Relaxed structures: Y3AuZn2

In Y3AuZn2, a fraction x of the Y atoms was replaced by Tb. Every composition used one cell of 6 atoms with 3 of these sites, and the atoms and the lattice relaxed.

Y3AuZn2 (P-3m1), relaxed in PBEsol (VASP):
{"group": "P-3m1", "cell": {"a": 4.991, "c": 6.12}, "sites": [["Au", "1b", 0, 0, 0.5], ["Y", "1a", 0, 0, 0], ["Y", "2d", "1/3", "2/3", 0.3365], ["Zn", "2d", "1/3", "2/3", 0.8496]]}

Y3AuZn2 (P-3m1), relaxed in PBEsol+U (our DFT code):
{"group": "P-3m1", "cell": {"a": 4.993, "c": 6.123}, "sites": [["Au", "1b", 0, 0, 0.5], ["Y", "1a", 0, 0, 0], ["Y", "2d", "1/3", "2/3", 0.3363], ["Zn", "2d", "1/3", "2/3", 0.8496]]}
